Relaxed structures: Ag2InSe2S

In Ag2InSe2S, one In atom in 6 was replaced by Ga, Cd or Sn. All runs used one cell of 36 atoms, in which the atoms and the lattice relaxed.

Ag2InSe2S (Cc), relaxed in PBEsol:
{"group": "Cc", "cell": {"a": 7.17, "b": 12.486, "c": 7.129, "beta": 108.32}, "sites": [["Ag", "4a", 0.0321, 0.2514, 0.4838], ["Ag", "4a", 0.4977, 0.41, 0.4976], ["In", "4a", 0.0224, 0.4118, 0.008], ["S", "4a", 0.3907, 0.249, 0.6248], ["Se", "4a", 0.3849, 0.0867, 0.1211], ["Se", "4a", 0.4019, 0.4137, 0.122]]}

Ag2InSe2S (Cc), relaxed in HSE06:
{"group": "Cc", "cell": {"a": 7.286, "b": 12.721, "c": 7.156, "beta": 107.85}, "sites": [["Ag", "4a", 0.0312, 0.2494, 0.4851], ["Ag", "4a", 0.4988, 0.4094, 0.5006], ["In", "4a", 0.0223, 0.4129, 0.0069], ["S", "4a", 0.3928, 0.2448, 0.6201], ["Se", "4a", 0.3896, 0.0842, 0.1236], ["Se", "4a", 0.3951, 0.4155, 0.1209]]}

Ga substituting for In in Ag2InSe2S (Cc), 1 in 6, relaxed in r2SCAN:
36
Lattice="1.3463 -6.2949 6.7899 1.3583 6.3332 6.8231 -9.454 0.0086 6.7002" pbc="T T T"
Se -0.131 1.071 2.555
Ag -1.093 -1.149 3.447
Se -4.762 1.1 5.921
S -1.176 3.23 5.924
Se -1.073 -1.058 6.021
In -5.993 -1.094 6.678
Ag -2.469 -3.128 6.823
Ga 1.214 -1.064 6.767
Ag -2.202 1.147 6.751
Ag 1.125 3.164 6.891
Se 1.303 -1.052 9.208
S -2.324 -3.185 9.298
Se -5.887 -1.076 9.293
Se -2.382 1.097 9.326
S -5.946 3.077 9.353
S 1.28 3.136 9.361
Se -2.274 5.265 9.356
In -3.536 -5.183 10.095
In -7.152 1.066 10.117
In 0.083 1.108 10.089
Ag -0.028 -3.108 10.25
Ag -3.346 -1.131 10.183
Ag -7.276 -3.102 10.293
Ag -3.639 3.179 10.275
Se -3.501 -1.049 12.749
Se -7.086 0.976 12.739
Se 0.211 1.092 12.705
S -3.432 3.218 12.742
Se -7.09 5.285 12.681
S -7.136 -2.91 12.757
Ag -8.045 -5.09 13.469
In -1.036 -1.069 13.522
Ag -4.526 1.177 13.587
Ag -4.816 -3.129 13.668
Se -4.651 1.143 16.165
Ag -5.649 -1.122 16.884

Ga substituting for In in Ag2InSe2S (Cc), 1 in 6, relaxed in PBEsol:
36
Lattice="1.3084 -6.2086 6.7319 1.3161 6.2375 6.7574 -9.3921 0.0077 6.6826" pbc="T T T"
Se -0.163 1.068 2.529
Ag -1.101 -1.123 3.423
Se -4.729 1.105 5.908
S -1.176 3.14 5.865
Se -1.116 -1.055 5.965
In -5.962 -1.093 6.639
Ga 1.179 -1.07 6.698
Ag -2.223 1.117 6.714
Ag -2.476 -3.097 6.785
Ag 1.08 3.097 6.831
Se 1.27 -1.065 9.145
S -2.321 -3.104 9.221
Se -5.852 -1.081 9.254
Se -2.422 1.084 9.254
S -5.907 3.075 9.279
S 1.246 3.121 9.263
Se -2.273 5.162 9.304
In -3.535 -5.099 10.022
In 0.044 1.098 10.003
Ag -3.367 -1.111 10.122
In -7.118 1.067 10.053
Ag -7.246 -3.05 10.23
Ag -0.069 -3.055 10.172
Ag -3.646 3.14 10.206
Se 0.17 1.091 12.619
S -3.436 3.128 12.636
Se -7.106 5.192 12.599
S -7.099 -2.917 12.66
Se -3.544 -1.051 12.654
Se -7.052 0.978 12.675
Ag -8.039 -5.032 13.403
In -1.077 -1.076 13.412
Ag -4.545 1.144 13.495
Ag -4.826 -3.104 13.576
Se -4.693 1.127 16.039
Ag -5.675 -1.102 16.781

Ga substituting for In in Ag2InSe2S (Cc), 1 in 6, relaxed in HSE06:
36
Lattice="1.3778 -6.3035 6.7556 1.3891 6.3872 6.8308 -9.4897 0.0316 6.6508" pbc="T T T"
Se -0.101 1.069 2.559
Ag -1.11 -1.151 3.417
Se -4.782 1.115 5.894
S -1.173 3.285 5.943
Se -1.05 -1.028 6.001
In -6.002 -1.078 6.642
Ag -2.203 1.173 6.713
Ag -2.462 -3.112 6.773
Ga 1.241 -1.043 6.758
Ag 1.169 3.225 6.872
Se -5.899 -1.043 9.248
Se 1.325 -1.019 9.199
S -2.315 -3.189 9.266
Se -2.339 1.127 9.299
S -5.958 3.108 9.328
Se -2.278 5.332 9.342
S 1.318 3.175 9.359
In -3.528 -5.179 10.041
Ag -3.327 -1.103 10.11
In -7.157 1.1 10.071
In 0.128 1.151 10.068
Ag -7.276 -3.089 10.234
Ag 0.008 -3.114 10.215
Ag -3.621 3.209 10.241
Se -7.063 5.381 12.631
S -7.148 -2.869 12.714
Se -3.454 -0.991 12.68
Se -7.096 1.021 12.684
Se 0.246 1.135 12.675
S -3.428 3.286 12.727
Ag -8.056 -5.075 13.383
In -0.998 -1.025 13.48
Ag -4.519 1.217 13.54
Ag -4.786 -3.079 13.589
Se -4.616 1.194 16.127
Ag -5.631 -1.082 16.792

Cd substituting for In in Ag2InSe2S (Cc), 1 in 6, relaxed in r2SCAN:
36
Lattice="1.3527 -6.335 6.8599 1.3342 6.298 6.8291 -9.5045 -0.0025 6.7602" pbc="T T T"
Se -0.13 1.073 2.604
Ag -1.14 -1.151 3.446
Se -4.792 1.065 5.938
Se -1.277 -1.092 5.994
S -1.225 3.187 5.993
In -6.039 -1.104 6.749
Cd 1.224 -1.159 6.79
Ag -2.256 1.11 6.83
Ag -2.545 -3.143 6.926
Ag 1.076 3.121 6.955
S -5.978 3.107 9.325
S -2.335 -3.213 9.399
Se -5.942 -1.078 9.367
Se 1.313 -1.105 9.441
Se -2.379 1.066 9.404
S 1.262 3.093 9.432
Se -2.331 5.225 9.366
In -3.54 -5.224 10.176
Ag -3.397 -1.153 10.24
In -7.17 1.111 10.175
In 0.088 1.052 10.212
Ag -7.274 -3.194 10.303
Ag -3.698 3.15 10.313
Ag -0.037 -3.145 10.38
S -7.07 -3.207 12.74
Se -3.54 -1.105 12.816
Se -7.068 1.078 12.767
Se 0.156 1.061 12.84
S -3.495 3.192 12.782
Se -7.165 5.21 12.777
In -1.075 -1.126 13.61
Ag -4.559 1.13 13.604
Ag -8.131 -5.194 13.656
Ag -4.821 -3.2 13.721
Se -4.66 1.033 16.19
Ag -5.674 -1.175 17.064

Cd substituting for In in Ag2InSe2S (Cc), 1 in 6, relaxed in PBEsol:
36
Lattice="1.3157 -6.2462 6.7888 1.3009 6.2154 6.7629 -9.4357 -0.0026 6.7277" pbc="T T T"
Se -0.161 1.065 2.571
Ag -1.151 -1.127 3.422
Se -1.293 -1.081 5.943
Se -4.752 1.073 5.916
S -1.213 3.107 5.926
In -6 -1.102 6.699
Cd 1.194 -1.145 6.716
Ag -2.271 1.092 6.779
Ag -2.541 -3.111 6.867
Ag 1.04 3.08 6.891
S -2.327 -3.128 9.302
Se -5.901 -1.085 9.318
Se 1.282 -1.11 9.35
Se -2.415 1.061 9.32
S -5.934 3.097 9.251
S 1.235 3.091 9.326
Se -2.323 5.136 9.305
In -3.539 -5.136 10.082
In -7.133 1.107 10.104
In 0.058 1.051 10.106
Ag -7.242 -3.136 10.232
Ag -3.407 -1.128 10.161
Ag -3.694 3.121 10.23
Ag -0.075 -3.097 10.282
S -7.038 -3.176 12.637
Se -3.574 -1.094 12.702
Se -7.034 1.079 12.697
Se 0.132 1.071 12.733
S -3.483 3.115 12.66
Se -7.161 5.136 12.675
In -1.104 -1.12 13.476
Ag -4.561 1.112 13.503
Ag -8.105 -5.125 13.551
Ag -4.822 -3.164 13.612
Se -4.698 1.031 16.052
Ag -5.682 -1.151 16.926

Cd substituting for In in Ag2InSe2S (Cc), 1 in 6, relaxed in HSE06:
36
Lattice="1.38 -6.3745 6.8692 1.3561 6.3046 6.8092 -9.5383 -0.0141 6.7275" pbc="T T T"
Se -0.107 1.065 2.608
Ag -1.152 -1.158 3.422
Se -4.809 1.047 5.915
Se -1.252 -1.101 5.981
S -1.231 3.207 5.987
In -6.051 -1.119 6.73
Cd 1.258 -1.19 6.784
Ag -2.251 1.102 6.793
Ag 1.382 -5.235 6.9
Ag -2.533 -3.159 6.915
Ag 1.098 3.129 6.941
Se -5.964 -1.092 9.343
S -5.994 3.086 9.306
Se -2.335 5.237 9.335
S -2.335 -3.25 9.405
Se 1.344 -1.125 9.433
Se -2.345 1.031 9.371
S 1.281 3.067 9.439
In -7.181 1.097 10.144
In -3.526 -5.259 10.17
Ag -3.406 -1.17 10.219
In 0.116 1.027 10.198
Ag -7.28 -3.243 10.268
Ag -3.684 3.126 10.272
Ag -0.005 -3.182 10.365
S -7.07 -3.259 12.72
Se -7.084 1.053 12.732
Se -7.152 5.205 12.734
Se -3.517 -1.128 12.808
Se 0.175 1.025 12.82
S -3.487 3.19 12.759
In -1.051 -1.156 13.598
Ag -4.56 1.11 13.556
Ag -4.802 -3.236 13.698
Se -4.619 0.99 16.152
Ag -5.66 -1.208 17.024

Sn substituting for In in Ag2InSe2S (Cc), 1 in 6, relaxed in r2SCAN:
36
Lattice="1.3489 -6.3427 6.8335 1.3629 6.3556 6.8427 -9.5211 -0.0057 6.7397" pbc="T T T"
Se -0.123 1.085 2.578
Ag -1.107 -1.158 3.391
Se -4.805 1.075 5.948
Se -1.228 -1.094 6.007
S -1.192 3.244 5.969
In -6.046 -1.107 6.719
Sn 1.193 -1.078 6.789
Ag -2.25 1.178 6.799
Ag -2.553 -3.217 6.912
Ag 1.1 3.198 6.941
Se -5.93 -1.081 9.336
S -2.365 -3.244 9.381
Se 1.303 -1.069 9.372
Se -2.404 1.078 9.383
S -5.975 3.102 9.388
S 1.28 3.113 9.408
Se -2.304 5.274 9.386
In -7.193 1.083 10.095
In -3.572 -5.249 10.163
Ag -3.376 -1.161 10.217
In 0.04 1.138 10.182
Ag -0.08 -3.19 10.342
Ag -7.313 -3.14 10.282
Ag -3.653 3.174 10.306
S -7.128 -3.05 12.782
Se -3.514 -1.079 12.795
Se -7.074 1.049 12.753
Se 0.185 1.07 12.791
S -3.481 3.24 12.783
Se -7.141 5.281 12.758
Ag -8.155 -5.186 13.568
In -1.059 -1.103 13.595
Ag -4.781 -3.17 13.742
Ag -4.462 1.16 13.653
Se -4.673 1.11 16.222
Ag -5.63 -1.146 17.015

Sn substituting for In in Ag2InSe2S (Cc), 1 in 6, relaxed in PBEsol:
36
Lattice="1.3046 -6.2478 6.7679 1.3169 6.2588 6.7757 -9.4622 -0.0051 6.7255" pbc="T T T"
Se -0.158 1.079 2.555
Ag -1.12 -1.131 3.379
Se -1.282 -1.089 5.947
Se -4.771 1.082 5.936
S -1.195 3.154 5.911
In -6.017 -1.105 6.679
Sn 1.156 -1.08 6.716
Ag -2.267 1.144 6.755
Ag -2.559 -3.172 6.868
Ag 1.058 3.125 6.874
S -2.366 -3.154 9.299
Se -5.901 -1.087 9.298
Se 1.264 -1.076 9.312
Se -2.448 1.071 9.303
S -5.941 3.103 9.31
S 1.243 3.106 9.307
Se -2.309 5.171 9.336
In -7.162 1.087 10.027
In -3.578 -5.156 10.085
In -0.002 1.135 10.091
Ag -7.288 -3.086 10.232
Ag -3.404 -1.133 10.15
Ag -3.67 3.136 10.237
Ag -0.117 -3.119 10.252
S -7.098 -3.061 12.685
Se -3.566 -1.071 12.694
Se -7.046 1.064 12.685
Se 0.136 1.076 12.701
S -3.492 3.146 12.675
Se -7.162 5.187 12.676
Ag -8.152 -5.119 13.501
In -1.109 -1.102 13.48
Ag -4.809 -3.131 13.638
Ag -4.518 1.131 13.554
Se -4.726 1.1 16.092
Ag -5.683 -1.118 16.9

Sn substituting for In in Ag2InSe2S (Cc), 1 in 6, relaxed in HSE06:
36
Lattice="1.3871 -6.3832 6.8209 1.3992 6.3892 6.8241 -9.5523 -0.0074 6.6786" pbc="T T T"
Se -0.087 1.065 2.555
Ag -1.109 -1.164 3.372
Se -4.826 1.073 5.916
Se -1.192 -1.09 5.997
S -1.178 3.267 5.956
In -6.051 -1.11 6.679
Sn 1.221 -1.081 6.778
Ag -2.251 1.187 6.759
Ag -2.538 -3.227 6.88
Ag 1.15 3.241 6.907
Se -5.936 -1.082 9.285
Se 1.331 -1.066 9.346
Se -2.294 5.306 9.343
S -2.349 -3.295 9.367
Se -2.362 1.07 9.356
S -5.986 3.094 9.361
S 1.316 3.12 9.39
In -7.198 1.077 10.039
In -3.551 -5.296 10.127
Ag -3.351 -1.176 10.144
In 0.086 1.147 10.149
Ag -7.313 -3.172 10.208
Ag -0.03 -3.245 10.298
Ag -3.623 3.175 10.256
S -7.13 -3.039 12.73
Se -3.453 -1.078 12.731
Se -7.085 1.035 12.687
Se -7.106 5.333 12.678
Se 0.227 1.062 12.751
S -3.465 3.267 12.751
Ag -8.158 -5.213 13.465
In -0.999 -1.119 13.544
Ag -4.43 1.153 13.581
Ag -4.742 -3.17 13.683
Se -4.615 1.096 16.159
Ag -5.596 -1.164 16.911
